Relaxed structures from a DFT study of Ba on Sn's site in SnO2 (P42/mnm)

They can include metastable forms and reference structures, such as a clean host or a free molecule. Learned potentials proposed many of the starting structures, and made any amorphous part.

A periodic cell (BaO48Sn23, charge -2), relaxed in r2SCAN:
72
Lattice="9.5187 0 0 0 9.5187 0 0 0 9.6027" pbc="T T T"
Sn 4.777 -0.001 0
Ba 9.202 0.318 -0.001
O 6.278 1.441 -0.001
O 1.776 1.472 -0.001
O 8.08 3.261 0.001
O 3.323 3.402 0
Sn 0.012 4.751 0.001
Sn 4.684 4.836 0
O 1.478 6.192 0.001
O 6.127 6.19 0.001
O 8.041 7.747 0
O 3.333 8.053 0
O 3.917 0.95 1.613
Sn 2.443 2.398 1.609
O 0.921 3.801 1.605
O 5.635 3.884 1.585
O 8.582 5.615 1.615
O 3.811 5.719 1.638
Sn 7.123 7.077 1.611
Sn 2.36 7.168 1.618
O 5.721 8.601 1.604
Sn 7.063 2.467 1.659
O 0.977 8.545 1.786
O 8.416 1.125 2.102
O 1.512 1.446 3.198
O 3.306 3.325 3.219
Sn 0.014 4.743 3.211
Sn 4.748 4.776 3.215
O 1.504 6.145 3.224
O 6.203 6.214 3.223
O 3.378 8.027 3.224
O 8.072 8.02 3.197
Sn 0.024 9.501 3.237
Sn 4.786 9.514 3.21
O 6.056 1.587 3.257
O 7.935 3.479 3.258
O 3.8 0.865 4.801
O 8.604 0.924 4.802
Sn 2.392 2.349 4.801
Sn 7.148 2.382 4.802
O 0.894 3.767 4.802
O 5.653 3.862 4.802
O 3.834 5.693 4.802
O 8.667 5.737 4.802
Sn 2.395 7.133 4.802
Sn 7.176 7.138 4.802
O 0.951 8.568 4.802
O 5.753 8.627 4.801
O 6.062 1.581 6.348
O 7.93 3.485 6.344
O 1.516 1.444 6.403
O 3.306 3.325 6.383
Sn 0.013 4.742 6.392
Sn 4.749 4.776 6.388
O 1.503 6.145 6.38
O 6.203 6.215 6.381
O 3.378 8.028 6.38
O 8.069 8.024 6.408
Sn 0.025 9.502 6.368
Sn 4.785 9.513 6.393
O 8.434 1.143 7.503
O 0.974 8.544 7.82
Sn 7.064 2.467 7.944
O 3.918 0.951 7.989
Sn 2.442 2.398 7.993
O 0.921 3.801 7.998
O 5.635 3.883 8.018
O 8.582 5.615 7.99
O 3.811 5.719 7.965
Sn 7.122 7.077 7.993
Sn 2.359 7.167 7.986
O 5.722 8.6 7.999

A periodic cell (BaO48Sn23), relaxed in r2SCAN:
72
Lattice="9.5187 0 0 0 9.5187 0 0 0 9.6027" pbc="T T T"
O 6.303 1.413 0.015
O 1.728 1.455 0.041
O 3.328 3.373 0.013
Sn 4.777 9.498 0
O 3.935 0.957 1.611
Sn 2.452 2.4 1.639
Sn 7.053 2.485 1.626
O 0.943 3.814 1.603
O 5.64 3.889 1.578
O 8.567 5.599 1.595
O 3.808 5.72 1.638
Sn 7.126 7.073 1.58
Sn 2.358 7.17 1.6
O 5.73 8.592 1.594
O 0.933 8.575 1.694
O 8.694 1.292 1.989
O 1.556 1.407 3.231
O 6.194 1.488 3.207
O 3.324 3.318 3.238
O 7.992 3.401 3.229
Sn 0.033 4.745 3.198
Sn 4.753 4.775 3.212
O 1.469 6.199 3.203
O 6.213 6.207 3.196
O 3.335 8.057 3.208
O 8.071 8.057 3.157
Sn 0.065 9.48 3.244
Sn 4.789 9.503 3.205
O 3.857 0.902 4.813
O 8.613 0.904 4.795
Sn 2.398 2.347 4.827
Sn 7.157 2.366 4.795
O 0.923 3.787 4.795
O 5.681 3.837 4.8
O 3.834 5.68 4.797
O 8.621 5.667 4.783
Sn 2.407 7.113 4.796
Sn 7.173 7.122 4.769
O 0.966 8.547 4.798
O 5.733 8.598 4.799
Sn 0.033 9.455 6.348
O 1.461 1.445 6.436
O 6.126 1.526 6.363
O 3.31 3.306 6.401
O 8.036 3.325 6.384
Sn 0.017 4.732 6.389
Sn 4.74 4.768 6.384
O 1.468 6.181 6.388
O 6.197 6.197 6.356
O 3.324 8.049 6.39
O 8.11 7.962 6.366
Sn 4.778 9.485 6.397
O 8.219 0.831 7.597
O 0.935 8.579 7.896
O 3.919 0.95 7.998
Sn 2.443 2.39 8.016
Sn 7.038 2.473 7.968
O 0.928 3.789 8.001
O 5.629 3.88 8.016
O 8.56 5.581 7.982
O 3.799 5.712 7.96
Sn 7.118 7.065 7.955
Sn 2.35 7.164 7.995
O 5.708 8.578 7.992
Ba 9.151 0.363 9.594
O 8.109 3.219 9.579
Sn 0.023 4.745 9.593
Sn 4.671 4.847 9.599
O 1.467 6.201 9.599
O 6.141 6.194 9.582
O 8.062 7.787 9.555
O 3.318 8.055 9.598

A periodic cell (BaO48Sn23, charge +2, atomic moments summing to 1.7 μB), relaxed in r2SCAN:
72
Lattice="9.5187 0 0 0 9.5187 0 0 0 9.6027" pbc="T T T"
O 3.2 3.201 0.03
O 1.436 6.241 0.007
O 1.97 0.394 0.893
O 3.962 1.01 1.619
Sn 7.042 2.443 1.643
O 0.895 3.726 1.569
O 5.597 3.829 1.553
O 3.781 5.566 1.624
O 8.574 5.607 1.574
Sn 2.474 7.07 1.565
Sn 7.164 7.118 1.56
O 5.713 8.602 1.618
O 1.275 8.908 1.607
Sn 2.467 2.454 1.762
O 8.426 1.025 1.935
O 1.404 6.268 3.12
O 6.099 1.542 3.247
O 7.969 3.399 3.213
Sn 9.502 4.748 3.189
Sn 4.819 4.768 3.219
O 6.228 6.24 3.166
O 3.342 8.044 3.154
O 8.177 8.006 3.151
Sn 4.809 9.481 3.241
Sn 9.468 0.069 3.27
O 1.45 1.495 3.252
O 3.352 3.329 3.301
O 3.835 5.723 4.743
O 0.992 8.625 4.716
O 3.785 0.857 4.812
O 8.582 0.958 4.838
Sn 2.368 2.354 4.829
Sn 7.127 2.419 4.803
O 0.917 3.818 4.786
O 5.701 3.905 4.83
O 8.616 5.674 4.78
Sn 2.372 7.123 4.756
Sn 7.185 7.12 4.771
O 5.763 8.608 4.812
O 3.351 3.361 6.306
Sn 0.057 9.43 6.317
O 6.057 1.556 6.365
O 7.975 3.398 6.4
Sn 0 4.746 6.382
Sn 4.738 4.879 6.365
O 1.455 6.185 6.36
O 6.219 6.245 6.402
O 3.344 7.997 6.361
O 8.151 7.958 6.36
Sn 4.741 9.472 6.393
O 1.446 1.488 6.463
O 8.119 0.891 7.423
Sn 2.543 2.494 7.876
O 0.993 8.635 7.879
O 3.787 0.896 8.047
Sn 6.975 2.529 7.96
O 0.91 3.711 8.034
O 5.5 3.843 8.001
O 3.707 5.623 7.991
O 8.606 5.623 7.993
Sn 7.179 7.128 7.994
Sn 2.337 7.168 7.968
O 5.713 8.607 7.966
Ba 9.223 0.618 9.412
O 6.263 1.435 9.585
O 8.077 3.228 9.573
Sn 0.002 4.757 9.59
Sn 4.693 4.815 9.59
O 6.168 6.19 9.574
O 3.424 7.949 9.579
O 8.049 7.979 9.59
Sn 4.824 9.466 9.592

A periodic cell (BaO48Sn23, charge -1, atomic moments summing to 0.9 μB), relaxed in r2SCAN:
72
Lattice="9.5187 0 0 0 9.5187 0 0 0 9.6027" pbc="T T T"
O 6.288 1.437 0
O 1.751 1.473 -0.001
O 8.085 3.246 0.002
O 3.319 3.409 0
Sn 0.014 4.754 0.001
Sn 4.652 4.872 0.001
O 1.47 6.201 0.001
O 6.121 6.198 0.001
O 8.048 7.779 0.001
O 3.322 8.059 0
Sn 4.774 9.512 0
O 3.926 0.962 1.611
Sn 2.445 2.402 1.605
Sn 7.029 2.498 1.644
O 0.918 3.8 1.605
O 5.617 3.903 1.579
O 8.569 5.604 1.613
O 3.795 5.734 1.65
Sn 7.124 7.081 1.605
Sn 2.346 7.18 1.61
O 5.721 8.604 1.605
O 0.944 8.579 1.72
O 8.428 1.106 2.068
O 1.506 1.44 3.197
O 6.105 1.557 3.239
O 3.306 3.327 3.219
O 7.966 3.427 3.24
Sn 0.016 4.746 3.209
Sn 4.742 4.785 3.217
O 1.476 6.181 3.217
O 6.204 6.217 3.22
O 8.08 8.024 3.197
O 3.342 8.055 3.216
Sn 0.048 9.476 3.247
Sn 4.781 9.512 3.208
O 3.826 0.889 4.801
O 8.609 0.919 4.801
Sn 2.393 2.353 4.801
Sn 7.146 2.382 4.802
O 0.902 3.78 4.802
O 5.661 3.859 4.802
O 3.833 5.697 4.802
O 8.641 5.708 4.803
Sn 2.404 7.124 4.802
Sn 7.174 7.137 4.803
O 0.964 8.556 4.802
O 5.74 8.62 4.802
O 1.511 1.438 6.404
O 6.11 1.554 6.367
O 3.305 3.328 6.383
O 7.963 3.431 6.363
Sn 0.016 4.746 6.396
Sn 4.742 4.785 6.387
O 1.478 6.18 6.388
O 6.204 6.218 6.385
O 8.078 8.028 6.409
O 3.343 8.053 6.388
Sn 0.049 9.478 6.356
Sn 4.782 9.512 6.396
O 8.447 1.127 7.532
O 0.942 8.578 7.882
O 3.927 0.962 7.992
Sn 2.444 2.402 7.997
Sn 7.03 2.499 7.961
O 0.918 3.801 7.999
O 5.617 3.904 8.024
O 8.57 5.605 7.992
O 3.796 5.734 7.955
Sn 7.124 7.08 8.001
Sn 2.345 7.18 7.994
O 5.723 8.605 7.999
Ba 9.138 0.379 9.601

A periodic cell (BaO48Sn23, charge +1, atomic moments summing to 0.9 μB), relaxed in r2SCAN:
72
Lattice="9.5187 0 0 0 9.5187 0 0 0 9.6027" pbc="T T T"
O 3.202 3.202 0.036
O 1.442 6.226 0.007
Sn 4.806 9.485 0.014
O 1.873 0.402 0.912
O 4.053 1.048 1.631
Sn 7.036 2.426 1.641
O 0.91 3.689 1.563
O 5.611 3.841 1.557
O 3.777 5.592 1.615
O 8.59 5.611 1.575
Sn 2.446 7.103 1.571
Sn 7.183 7.138 1.553
O 5.721 8.591 1.618
O 1.199 8.863 1.647
Sn 2.489 2.365 1.754
O 8.393 0.984 1.907
O 1.411 6.252 3.129
Sn 9.465 0.061 3.25
O 7.984 3.381 3.209
Sn 0 4.725 3.182
Sn 4.803 4.774 3.21
O 6.226 6.24 3.155
O 3.365 8.027 3.163
O 8.175 7.994 3.163
Sn 4.808 9.495 3.226
O 1.428 1.502 3.275
O 6.112 1.55 3.272
O 3.341 3.324 3.288
O 0.985 8.623 4.72
O 3.759 0.839 4.805
O 8.574 0.951 4.829
Sn 2.367 2.355 4.829
Sn 7.121 2.418 4.813
O 0.918 3.819 4.798
O 5.72 3.937 4.816
O 3.833 5.717 4.753
O 8.61 5.66 4.771
Sn 2.376 7.131 4.756
Sn 7.175 7.111 4.766
O 5.765 8.618 4.808
O 5.986 1.604 6.346
O 3.358 3.365 6.303
O 8.151 7.947 6.346
Sn 0.043 9.437 6.315
O 7.979 3.391 6.405
Sn 9.508 4.754 6.384
Sn 4.755 4.875 6.37
O 1.464 6.174 6.357
O 6.22 6.256 6.412
O 3.357 7.989 6.363
Sn 4.743 9.485 6.392
O 1.449 1.495 6.472
O 8.128 0.865 7.444
Sn 2.555 2.505 7.881
Sn 6.969 2.482 7.944
O 0.986 8.606 7.851
O 3.773 0.894 8.049
O 0.911 3.712 8.029
O 5.52 3.847 8.007
O 3.714 5.622 7.993
O 8.611 5.636 8
Sn 2.338 7.164 7.97
Sn 7.187 7.162 7.999
O 5.697 8.619 7.977
Ba 9.328 0.696 9.383
O 6.256 1.438 9.575
O 8.065 3.233 9.565
Sn 0.007 4.741 9.595
Sn 4.704 4.819 9.596
O 6.181 6.201 9.572
O 3.406 7.965 9.582
O 8.06 8.019 9.586

A periodic cell (BaO48Sn23, charge +2, atomic moments summing to 1.7 μB), relaxed in r2SCAN:
72
Lattice="9.5187 0 0 0 9.5187 0 0 0 9.6027" pbc="T T T"
Sn 4.786 0.039 0.024
O 1.788 1.433 0.017
O 6.28 1.527 0.033
O 3.297 3.423 0.016
Sn 0.077 4.807 0.006
Sn 4.614 4.919 0.005
O 6.161 6.179 0.019
O 1.486 6.255 0.027
O 8.044 7.851 0.039
O 3.301 8.134 0.044
Ba 9.197 0.401 0.143
Sn 7.074 2.726 1.532
Sn 2.47 2.431 1.632
O 0.907 3.787 1.604
O 5.54 3.907 1.607
O 8.555 5.594 1.607
Sn 7.105 7.062 1.643
Sn 2.33 7.214 1.629
O 5.692 8.563 1.607
O 3.986 1.013 1.679
O 3.783 5.765 1.665
O 0.86 8.587 1.784
O 7.709 0.908 2.319
O 6.518 1.27 3.174
O 1.401 1.458 3.168
O 8.023 3.393 3.192
Sn 0.049 4.775 3.22
Sn 4.7 4.803 3.243
O 1.477 6.202 3.232
O 6.194 6.19 3.246
O 8.076 7.99 3.24
O 3.28 8.065 3.245
Sn 4.758 9.411 3.217
O 3.271 3.34 3.255
Sn 0.018 9.435 3.354
O 3.934 0.976 4.767
Sn 2.35 2.337 4.812
Sn 7.282 2.465 4.847
O 0.885 3.783 4.824
O 5.675 3.776 4.782
O 3.843 5.705 4.831
O 8.617 5.667 4.817
Sn 2.392 7.115 4.841
Sn 7.16 7.101 4.836
O 5.717 8.581 4.819
O 8.665 0.945 4.879
O 0.968 8.554 4.865
O 1.496 1.433 6.449
O 6.239 1.494 6.363
O 3.31 3.32 6.371
O 8.016 3.432 6.45
Sn 0.041 4.787 6.426
Sn 4.73 4.778 6.397
O 1.48 6.213 6.432
O 6.207 6.182 6.411
O 8.07 8.018 6.424
O 3.321 8.103 6.402
Sn 0.065 9.437 6.435
Sn 4.788 9.504 6.406
O 8.222 0.949 7.618
O 3.971 1.012 7.997
Sn 2.469 2.43 7.995
Sn 6.999 2.547 7.989
O 0.938 3.81 8.019
O 5.58 3.912 8.045
O 8.591 5.655 8.035
O 3.785 5.775 7.963
Sn 7.109 7.091 8.012
Sn 2.348 7.248 8.021
O 0.905 8.612 7.997
O 5.721 8.619 8.032
O 8.185 3.245 9.556

A periodic cell (BaO48Sn23, charge -2), relaxed in r2SCAN:
72
Lattice="9.5187 0 0 0 9.5187 0 0 0 9.6027" pbc="T T T"
O 3.863 0.931 1.606
Sn 2.443 2.434 1.615
Sn 7.1 2.419 1.635
O 0.942 3.855 1.606
O 5.673 3.854 1.608
O 8.581 5.647 1.607
O 3.841 5.672 1.615
Sn 2.41 7.108 1.629
Sn 7.088 7.077 1.614
O 5.672 8.585 1.605
O 1.048 8.477 1.928
O 8.454 1.053 1.969
O 1.48 1.475 3.188
O 6.087 1.548 3.238
O 3.32 3.313 3.229
O 7.976 3.425 3.238
Sn 0.004 4.754 3.207
Sn 4.76 4.76 3.216
O 1.537 6.102 3.235
O 6.202 6.204 3.228
O 3.423 7.978 3.233
O 8.049 8.033 3.189
Sn 0.004 9.515 3.24
Sn 4.764 9.515 3.206
O 3.78 0.869 4.798
O 8.582 0.933 4.799
Sn 2.364 2.355 4.797
Sn 7.132 2.385 4.796
O 0.883 3.777 4.797
O 5.676 3.849 4.798
O 3.845 5.672 4.797
O 8.644 5.734 4.797
Sn 2.392 7.129 4.796
Sn 7.163 7.154 4.796
O 0.945 8.579 4.798
O 5.745 8.64 4.797
O 1.479 1.476 6.406
O 6.087 1.548 6.355
O 3.319 3.313 6.365
O 7.979 3.421 6.356
Sn 0.004 4.754 6.388
Sn 4.759 4.76 6.379
O 1.537 6.102 6.358
O 6.202 6.204 6.365
O 3.422 7.979 6.36
O 8.05 8.033 6.404
Sn 0.004 9.514 6.357
Sn 4.765 9.515 6.389
O 8.45 1.047 7.629
O 1.046 8.477 7.67
O 3.864 0.932 7.988
Sn 2.443 2.434 7.979
Sn 7.1 2.418 7.958
O 0.942 3.855 7.987
O 5.674 3.853 7.985
O 8.58 5.646 7.986
O 3.84 5.673 7.979
Sn 2.409 7.109 7.963
Sn 7.088 7.077 7.978
O 5.672 8.584 7.989
Ba 9.474 0.048 9.6
O 6.236 1.45 9.599
O 1.669 1.652 9.598
O 8.076 3.276 9.598
O 3.381 3.37 9.598
Sn 0.004 4.754 9.597
Sn 4.752 4.768 9.598
O 1.452 6.228 9.598
O 6.137 6.154 9.598
O 7.893 7.83 9.597
O 3.294 8.064 9.597
Sn 4.764 9.515 9.598

A periodic cell (BaO96Sn47, charge -2), relaxed in r2SCAN:
144
Lattice="-9.5187 -9.5187 0 9.5187 -9.5187 0 0 -9.5187 9.6027" pbc="T T T"
O -1.442 -15.782 0
O 3.329 -15.641 0
Sn 0.008 -14.302 0
Sn 4.753 -14.275 0
O 6.123 -12.854 0
O -3.315 -12.82 0
O 1.462 -12.837 0
O -6.211 -10.979 0
O -1.448 -10.98 0
O 3.318 -10.98 0
Sn -4.778 -9.511 0
Sn 0.002 -9.521 0
Sn 4.785 -9.527 0
Ba 9.216 -9.227 0.001
O -3.3 -8.068 0
O 1.462 -8.072 0
O 6.271 -8.081 0
O -7.758 -8.041 0
O -1.452 -6.218 0
O 3.3 -6.203 0
Sn -0.007 -4.74 0
Sn 4.695 -4.696 0
O 1.461 -3.309 0
O -1.481 -1.765 0
Sn 2.433 -16.641 1.609
O -3.885 -15.155 1.579
O 0.91 -15.222 1.612
O -0.924 -13.354 1.583
O -5.709 -13.327 1.619
O 3.829 -13.348 1.621
Sn 7.12 -11.956 1.609
Sn -7.172 -11.866 1.622
Sn -2.382 -11.903 1.596
Sn 2.387 -11.904 1.597
O 0.931 -10.45 1.583
O -3.824 -10.449 1.59
O 5.703 -10.431 1.611
O -5.613 -8.569 1.631
O -0.925 -8.593 1.581
O 3.838 -8.594 1.582
Sn -2.384 -7.135 1.599
Sn 2.385 -7.138 1.596
O -3.832 -5.689 1.61
O 0.931 -5.696 1.59
O -0.948 -3.906 1.631
Sn -2.453 -16.582 1.66
O -8.551 -10.489 1.815
O -1.099 -17.922 2.115
O -1.46 -20.529 3.213
O 1.496 -17.583 3.215
O -6.222 -15.728 3.204
O 3.309 -15.719 3.213
Sn -4.774 -14.263 3.218
Sn -0.008 -14.274 3.202
Sn 4.76 -14.28 3.198
O -8.021 -12.888 3.234
O -3.308 -12.816 3.204
O 1.457 -12.83 3.19
O 6.201 -12.83 3.215
O -6.151 -11.015 3.233
O -1.45 -10.984 3.183
O 3.311 -10.974 3.19
Sn -4.741 -9.534 3.207
Sn 0 -9.518 3.166
Sn 4.757 -9.511 3.201
O -3.296 -8.068 3.201
O 1.466 -8.069 3.183
O -1.451 -6.223 3.201
Sn 0.016 -4.779 3.207
Sn 0.02 -19.057 3.268
O -3.475 -17.451 3.253
O -1.591 -15.555 3.255
O 0.934 -10.456 4.731
O -0.923 -8.595 4.728
O -0.894 -22.848 4.794
Sn -2.366 -21.418 4.802
O -3.807 -19.947 4.79
O 3.815 -18.14 4.796
Sn -2.379 -16.658 4.802
Sn 2.382 -16.671 4.802
O -3.849 -15.191 4.818
O 0.908 -15.232 4.789
O 5.668 -15.192 4.785
O -5.687 -13.35 4.818
O 3.832 -13.35 4.785
O -0.894 -13.33 4.809
Sn -7.136 -11.902 4.806
Sn -2.366 -11.899 4.801
Sn 2.383 -11.902 4.796
O -3.807 -10.429 4.813
O 3.815 -8.622 4.807
Sn 2.383 -7.152 4.8
Sn -2.379 -7.139 4.801
O 0.908 -5.714 4.814
O 0.935 -19.974 4.871
O -0.923 -18.114 4.874
O 7.925 -15.553 6.347
Sn 0.02 -9.538 6.334
Sn -0.009 -23.793 6.401
O 1.456 -22.348 6.412
O -1.45 -20.503 6.42
O 3.31 -20.493 6.412
Sn -4.74 -19.052 6.396
Sn -0.001 -19.037 6.436
Sn 4.757 -19.03 6.401
O -3.295 -17.587 6.402
O 1.466 -17.588 6.42
O 6.047 -17.455 6.351
O -6.209 -15.718 6.389
O -1.451 -15.741 6.402
O 3.297 -15.728 6.399
Sn -4.759 -14.28 6.405
Sn 0.016 -14.298 6.396
Sn 4.745 -14.263 6.385
O 1.498 -12.888 6.369
O -3.317 -12.83 6.388
O 6.21 -12.816 6.398
O -1.461 -11.008 6.391
O 3.368 -11.015 6.369
O 1.499 -8.066 6.387
O 8.428 -17.915 7.488
O 0.967 -10.49 7.787
Sn 7.067 -16.582 7.943
O 0.91 -24.741 7.99
O -0.924 -22.873 8.02
O 3.83 -22.866 7.982
Sn -2.382 -21.422 8.007
Sn 2.386 -21.423 8.005
O -3.824 -19.968 8.012
O 0.931 -19.969 8.02
O 5.702 -19.95 7.991
O -5.612 -18.088 7.972
O -0.926 -18.111 8.022
O 3.838 -18.112 8.02
Sn -2.384 -16.653 8.003
Sn 2.385 -16.656 8.007
Sn -7.085 -16.641 7.993
O -3.832 -15.207 7.993
O 0.931 -15.215 8.013
O 5.633 -15.156 8.024
O -0.947 -13.424 7.971
O 3.809 -13.327 7.984
Sn -2.399 -11.957 7.995
Sn 2.347 -11.866 7.981

A periodic cell (BaO96Sn47), relaxed in r2SCAN:
144
Lattice="-9.5187 -9.5187 0 9.5187 -9.5187 0 0 -9.5187 9.6027" pbc="T T T"
Ba -0.338 -18.691 0.001
O 3.335 -15.675 0.009
Sn 0.013 -14.293 0.002
Sn -4.84 -14.195 0
O 1.462 -12.835 0.002
O -6.224 -10.963 0.001
Sn -4.767 -9.514 0.005
Sn 0.008 -9.525 0
O 1.469 -8.071 0.003
O 6.289 -8.092 0.018
O -7.818 -8.026 0.041
O -1.451 -6.214 0.002
O 3.302 -6.197 0.006
Sn -4.754 -4.761 0
Sn 2.449 -16.626 1.641
Sn -2.47 -16.549 1.638
O 0.929 -15.214 1.612
O -3.895 -15.145 1.577
O -0.939 -13.382 1.586
O -5.724 -13.32 1.622
O 3.843 -13.349 1.613
Sn -7.175 -11.858 1.608
Sn -2.383 -11.906 1.589
Sn 2.392 -11.904 1.596
Sn 7.121 -11.943 1.598
O -3.83 -10.454 1.596
O 0.934 -10.452 1.586
O 5.713 -10.428 1.6
O -5.621 -8.57 1.627
O -0.926 -8.596 1.581
O 3.856 -8.581 1.588
Sn -2.381 -7.139 1.595
Sn 2.38 -7.137 1.601
O -3.822 -5.682 1.612
O 0.931 -5.682 1.595
O -0.937 -3.869 1.616
O -8.593 -10.449 1.74
O -0.857 -17.756 2.009
O -1.462 -20.468 3.188
O 1.541 -17.601 3.24
O -3.349 -17.54 3.214
O -6.225 -15.735 3.208
O 3.33 -15.707 3.235
O -1.543 -15.623 3.241
Sn -4.795 -14.261 3.215
Sn 0.016 -14.274 3.2
Sn 4.781 -14.269 3.201
O -8.057 -12.835 3.22
O -3.318 -12.83 3.189
O 1.465 -12.827 3.19
O 6.22 -12.813 3.213
O -6.195 -10.983 3.225
O -1.45 -10.993 3.179
O 3.32 -10.975 3.188
Sn -4.74 -9.529 3.208
Sn -0.009 -9.521 3.163
Sn 4.759 -9.514 3.2
O -3.291 -8.066 3.201
O 1.454 -8.07 3.188
O -1.445 -6.218 3.195
Sn 0.011 -4.767 3.203
Sn 0.061 -19.053 3.289
O 0.945 -10.454 4.726
O -0.915 -22.862 4.799
Sn -2.357 -21.396 4.799
O -3.82 -19.949 4.795
O -0.911 -18.107 4.848
O 3.848 -18.124 4.811
Sn -2.384 -16.664 4.817
Sn 2.405 -16.659 4.824
O -3.855 -15.212 4.797
O 0.927 -15.223 4.794
O 5.696 -15.18 4.804
O -5.696 -13.358 4.816
O -0.914 -13.366 4.792
O 3.842 -13.339 4.787
Sn -7.135 -11.908 4.814
Sn -2.377 -11.922 4.778
Sn 2.391 -11.901 4.789
O -3.812 -10.443 4.808
O -0.927 -8.605 4.755
O 3.826 -8.602 4.803
Sn 2.361 -7.16 4.803
Sn -2.372 -7.133 4.786
O 0.915 -5.696 4.808
O 0.939 -19.978 4.876
Sn 0.02 -9.577 6.314
Sn -0.002 -23.794 6.402
O 1.458 -22.354 6.415
O -1.445 -20.49 6.415
O 3.311 -20.501 6.413
Sn -4.749 -19.045 6.399
Sn 0.005 -19.026 6.44
Sn 4.757 -19.05 6.403
O -3.3 -17.589 6.407
O 1.476 -17.585 6.423
O 6.104 -17.491 6.362
O -6.221 -15.736 6.389
O -1.45 -15.744 6.401
O 3.314 -15.718 6.413
O 8.024 -15.687 6.389
Sn -4.766 -14.297 6.401
Sn 0.014 -14.295 6.395
Sn 4.745 -14.241 6.387
O -3.329 -12.846 6.368
O 1.466 -12.839 6.377
O 6.218 -12.809 6.395
O -1.434 -11.057 6.361
O 3.318 -10.977 6.383
O 1.433 -8.053 6.416
O 8.241 -18.182 7.597
O 0.934 -10.443 7.863
O 0.912 -24.747 8.002
O -0.936 -22.891 8.014
O 3.831 -22.88 7.989
Sn -2.379 -21.415 8.001
Sn 2.387 -21.427 8.006
O -3.835 -19.966 8.008
O 0.936 -19.969 8.017
O 5.698 -19.963 7.99
O -5.647 -18.097 7.987
O -0.921 -18.109 8.022
O 3.864 -18.097 8.017
Sn -2.378 -16.654 8.008
Sn 2.39 -16.653 8.013
Sn -7.091 -16.637 8.005
Sn 7.032 -16.566 7.964
O -3.834 -15.212 7.991
O 0.938 -15.204 8.006
O 5.629 -15.14 8.025
O -0.947 -13.414 7.975
O 3.804 -13.312 7.98
Sn -2.409 -11.965 7.962
Sn 2.341 -11.861 7.994
O -1.424 -25.325 9.584
O 6.16 -22.37 9.594
O -3.32 -22.337 9.597
O -1.445 -20.505 9.6
O 3.318 -20.499 9.601
Sn 4.776 -19.049 9.601
O -3.302 -17.583 9.601
Sn -0.002 -14.268 9.598
O 1.447 -12.811 9.602
O -1.487 -11.217 9.562
